Relaxed structures: LaAlOSe2

In LaAlOSe2, a fraction x of the La atoms was replaced by Nd. Every composition used one cell of 10 atoms with 2 of these sites, and the atoms and the lattice relaxed.

LaAlOSe2 (C2/m), relaxed in PBEsol (VASP):
{"group": "C2/m", "cell": {"a": 11.447, "b": 3.875, "c": 8.398, "beta": 90.47}, "sites": [["Al", "2a", 0, 0, 0], ["Al", "2d", 0, 0.5, 0.5], ["La", "4i", 0.2269, 0, 0.3027], ["O", "4i", 0.1562, 0.5, 0.4438], ["Se", "4i", 0.05, 0, 0.7012], ["Se", "4i", 0.1442, 0.5, 0.0323]]}

LaAlOSe2 (C2/m), relaxed in r2SCAN (VASP):
{"group": "C2/m", "cell": {"a": 11.584, "b": 3.891, "c": 8.467, "beta": 90.07}, "sites": [["Al", "2a", 0, 0, 0], ["Al", "2d", 0, 0.5, 0.5], ["La", "4i", 0.2273, 0, 0.3025], ["O", "4i", 0.1543, 0.5, 0.4446], ["Se", "4i", 0.0491, 0, 0.7005], ["Se", "4i", 0.1417, 0.5, 0.0333]]}
